Relaxed structures: Au3Ag2

One point defect at a time was put into Au3Ag2: Ag-on-Au antisite (next to 8 Ag and 4 Au); Au vacancy (next to 4 Ag and 8 Au); Ag interstitial. The perfect cell has 25 atoms. Its lattice was held, and the atoms relaxed.

Au3Ag2 (I4/mmm), relaxed in PBEsol:
{"group": "I4/mmm", "cell": {"a": 2.863, "c": 20.512}, "sites": [["Ag", "4e", 0, 0, 0.4001], ["Au", "2a", 0, 0, 0], ["Au", "4e", 0, 0, 0.1992]]}

A neutral Ag-on-Au antisite (next to 8 Ag and 4 Au) in Au3Ag2 (I4/mmm), 25-atom cell, relaxed in r2SCAN:
{"group": "I4/m", "cell": {"a": 6.506, "c": 20.571}, "sites": [["Ag", "2a", 0, 0, 0], ["Ag", "4e", 0, 0, 0.4], ["Ag", "16i", 0.1004, 0.2997, 0.0997], ["Au", "4e", 0, 0, 0.1986], ["Au", "8h", 0.0991, 0.3007, 0.5], ["Au", "16i", 0.1001, 0.3, 0.3008]]}

A neutral Ag-on-Au antisite (next to 8 Ag and 4 Au) in Au3Ag2 (I4/mmm), 25-atom cell, relaxed in PBEsol:
{"group": "I4/m", "cell": {"a": 6.401, "c": 20.512}, "sites": [["Ag", "2a", 0, 0, 0], ["Ag", "4e", 0, 0, 0.4001], ["Ag", "16i", 0.1003, 0.2997, 0.0996], ["Au", "4e", 0, 0, 0.1988], ["Au", "8h", 0.0991, 0.3006, 0.5], ["Au", "16i", 0.1002, 0.3, 0.3008]]}

A neutral Au vacancy (next to 4 Ag and 8 Au) in Au3Ag2 (I4/mmm), 25-atom cell, relaxed in r2SCAN:
{"group": "I4", "cell": {"a": 6.506, "c": 20.571}, "sites": [["Ag", "2a", 0, 0, 0.2009], ["Ag", "2a", 0, 0, 0.9997], ["Ag", "8c", 0.0988, 0.2966, 0.7023], ["Ag", "8c", 0.0999, 0.3005, 0.4992], ["Au", "2a", 0, 0, 0.4008], ["Au", "2a", 0, 0, 0.6015], ["Au", "8c", 0.0985, 0.2936, 0.898], ["Au", "8c", 0.0991, 0.303, 0.2995], ["Au", "8c", 0.1009, 0.3004, 0.1005]]}

A neutral Au vacancy (next to 4 Ag and 8 Au) in Au3Ag2 (I4/mmm), 25-atom cell, relaxed in PBEsol:
{"group": "I4", "cell": {"a": 6.401, "c": 20.512}, "sites": [["Ag", "2a", 0, 0, 0.201], ["Ag", "2a", 0, 0, 0.9998], ["Ag", "8c", 0.0987, 0.2973, 0.702], ["Ag", "8c", 0.1002, 0.3004, 0.4994], ["Au", "2a", 0, 0, 0.4003], ["Au", "2a", 0, 0, 0.6011], ["Au", "8c", 0.0984, 0.2951, 0.8982], ["Au", "8c", 0.1009, 0.3001, 0.1006], ["Au", "8c", 0.1014, 0.303, 0.2995]]}

A neutral Ag interstitial in Au3Ag2 (I4/mmm), 25-atom cell, relaxed in r2SCAN:
26
Lattice="-5.8191 2.9095 0 -2.9095 -5.8191 0 4.3643 1.4548 10.2853" pbc="T T T"
Au -2.854 0.056 0.061
Au -0.042 0.007 0.243
Au -5.666 0.105 0.243
Ag -4.32 -4.244 2.019
Ag -4.296 -1.463 2.019
Ag -7.218 -1.399 2.01
Ag -1.474 -1.412 2.039
Ag -4.233 1.524 2.039
Au -5.839 -2.87 3.949
Au -2.777 -2.837 3.949
Au 0.061 -0.007 3.97
Au -5.768 0.119 3.97
Au -2.854 0.056 3.986
Au -4.411 -1.449 5.783
Au -1.297 1.56 5.783
Au -1.399 -4.308 5.961
Au -1.482 -1.315 6.141
Au -4.226 1.427 6.141
Ag 2.869 0.514 8.143
Ag 0.153 2.508 8.143
Ag -0.14 -2.68 8.157
Ag -3.561 -0.925 8.154
Ag 0.252 -0.118 8.157
Ag -2.146 1.037 8.154
Au 1.588 -1.474 10.198
Au -1.476 -1.324 10.198

A neutral Ag interstitial in Au3Ag2 (I4/mmm), 25-atom cell, relaxed in PBEsol:
26
Lattice="-5.7255 2.8627 0 -2.8627 -5.7255 0 4.2941 1.4314 10.256" pbc="T T T"
Au -2.808 0.055 0.05
Au -0.031 0.005 0.239
Au -5.584 0.105 0.239
Ag -4.252 -4.181 2.005
Ag -7.102 -1.376 2.004
Ag -4.226 -1.434 2.005
Ag -1.446 -1.386 2.036
Ag -4.169 1.496 2.036
Au -5.737 -2.817 3.936
Au -2.741 -2.799 3.936
Au 0.061 0.001 3.963
Au -5.677 0.11 3.963
Au -2.808 0.055 3.972
Au -4.327 -1.425 5.777
Au -1.289 1.535 5.777
Au -1.376 -4.239 5.956
Au -1.452 -1.298 6.113
Au -4.163 1.408 6.113
Ag -0.164 -2.637 8.134
Ag -3.532 -0.888 8.135
Ag 0.274 -0.116 8.134
Ag 2.841 0.491 8.122
Ag -2.084 0.998 8.135
Ag 0.132 2.482 8.122
Au 1.561 -1.451 10.17
Au -1.451 -1.302 10.17
